Relaxed structures: MgYAu2Zn2

Superlattices of MgYAu2Zn2 and MgLuAu2Zn2 were built with (11-20) interfaces. Each has n planes of Y and then n of Lu, and n was varied. Each stands free: its atoms and lattice relaxed, so the two kinds of layer share one in-plane lattice. The two pure crystals are given unstrained, in the same structure.

MgYAu2Zn2 (P-3m1), relaxed in PBEsol (VASP):
{"group": "P-3m1", "cell": {"a": 4.447, "c": 6.467}, "sites": [["Au", "2d", "1/3", "2/3", 0.2701], ["Mg", "1b", 0, 0, 0.5], ["Y", "1a", 0, 0, 0], ["Zn", "2d", "1/3", "2/3", 0.7146]]}

Mg2YLuAu4Zn4 (P2/m), 1 + 1 superlattice, relaxed in PBEsol (VASP):
{"group": "P2/m", "cell": {"a": 6.38, "b": 4.46, "c": 7.676, "beta": 90.18}, "sites": [["Au", "2m", 0.2668, 0, 0.3318], ["Au", "2n", 0.2644, 0.5, 0.8346], ["Lu", "1a", 0, 0, 0], ["Mg", "1d", 0.5, 0, 0], ["Mg", "1h", 0.5, 0.5, 0.5], ["Y", "1f", 0, 0.5, 0.5], ["Zn", "2m", 0.2827, 0, 0.6675], ["Zn", "2n", 0.2815, 0.5, 0.1668]]}

Mg2YLuAu4Zn4 (P2/c), 2 + 2 superlattice, relaxed in PBEsol (VASP):
{"group": "P2/c", "cell": {"a": 6.392, "b": 8.906, "c": 7.677, "beta": 90.07}, "sites": [["Au", "4g", 0.261, 0.3764, 0.5825], ["Au", "4g", 0.2685, 0.1265, 0.0842], ["Lu", "2e", 0, 0.3717, 0.25], ["Mg", "2f", 0.5, 0.1282, 0.75], ["Mg", "2f", 0.5, 0.3781, 0.25], ["Y", "2e", 0, 0.1217, 0.75], ["Zn", "4g", 0.2761, 0.3755, 0.916], ["Zn", "4g", 0.2863, 0.1254, 0.4179]]}

MgLuAu2Zn2 (P-3m1), relaxed in r2SCAN (VASP):
{"group": "P-3m1", "cell": {"a": 4.455, "c": 6.403}, "sites": [["Au", "2d", "1/3", "2/3", 0.2622], ["Lu", "1a", 0, 0, 0], ["Mg", "1b", 0, 0, 0.5], ["Zn", "2d", "1/3", "2/3", 0.7191]]}

MgLuAu2Zn2 (P-3m1), relaxed in PBEsol (VASP):
{"group": "P-3m1", "cell": {"a": 4.443, "c": 6.297}, "sites": [["Au", "2d", "1/3", "2/3", 0.2607], ["Lu", "1a", 0, 0, 0], ["Mg", "1b", 0, 0, 0.5], ["Zn", "2d", "1/3", "2/3", 0.7229]]}
